Relaxed structures: Ag2GaAlO4

In Ag2GaAlO4, every Ga atom was replaced by Sc or In. Each began in the structure of Ag2GaAlO4, and the atoms and the lattice relaxed within its symmetry.

Ag2ScAlO4 (P-6m2), held on the lattice of Ag2GaAlO4, relaxed in PBE (Quantum ESPRESSO):
{"group": "P-6m2", "cell": {"a": 2.977, "c": 24.936}, "sites": [["Ag", "1c", "1/3", "2/3", 0], ["Ag", "1d", "1/3", "2/3", 0.5], ["Ag", "2i", "2/3", "1/3", 0.2435], ["Al", "2g", 0, 0, 0.1218], ["O", "2h", "1/3", "2/3", 0.0843], ["O", "2h", "1/3", "2/3", 0.4166], ["O", "2i", "2/3", "1/3", 0.1592], ["O", "2i", "2/3", "1/3", 0.3269], ["Sc", "2g", 0, 0, 0.3718]]}
